Relaxed structures: LaYAl2O6

A uniaxial stress strained LaYAl2O6 along [100]. Positive strain is tensile. The atoms and the rest of the lattice relaxed, so that the only stress is the imposed one.

LaYAl2O6 (I-42m), -1.2% uniaxial strain along [100], relaxed in PBEsol (Quantum ESPRESSO):
{"group": "I222", "cell": {"a": 5.199, "b": 5.271, "c": 7.575}, "sites": [["Al", "4j", 0, 0.5, 0.2501], ["La", "2c", 0, 0, 0.5], ["O", "2b", 0, 0.5, 0.5], ["O", "2d", 0, 0.5, 0], ["O", "8k", 0.199, 0.1993, 0.7623], ["Y", "2a", 0, 0, 0]]}

LaYAl2O6 (I-42m), -2.4% uniaxial strain along [100], relaxed in PBEsol (Quantum ESPRESSO):
{"group": "I222", "cell": {"a": 5.136, "b": 5.28, "c": 7.606}, "sites": [["Al", "4j", 0, 0.5, 0.2502], ["La", "2c", 0, 0, 0.5], ["O", "2b", 0, 0.5, 0.5], ["O", "2d", 0, 0.5, 0], ["O", "8k", 0.1985, 0.1991, 0.7625], ["Y", "2a", 0, 0, 0]]}

LaYAl2O6 (I-42m), -3.6% uniaxial strain along [100], relaxed in PBEsol (Quantum ESPRESSO):
{"group": "I222", "cell": {"a": 5.073, "b": 5.291, "c": 7.638}, "sites": [["Al", "4j", 0, 0.5, 0.2504], ["La", "2c", 0, 0, 0.5], ["O", "2b", 0, 0.5, 0.5], ["O", "2d", 0, 0.5, 0], ["O", "8k", 0.1978, 0.1989, 0.7628], ["Y", "2a", 0, 0, 0]]}

LaYAl2O6 (I-42m), -3.6% uniaxial strain along [100], other dimensions held, relaxed in PBEsol (Quantum ESPRESSO):
{"group": "I222", "cell": {"a": 5.073, "b": 5.262, "c": 7.546}, "sites": [["Al", "4j", 0, 0.5, 0.2503], ["La", "2c", 0, 0, 0.5], ["O", "2b", 0, 0.5, 0.5], ["O", "2d", 0, 0.5, 0], ["O", "8k", 0.199, 0.2001, 0.7625], ["Y", "2a", 0, 0, 0]]}
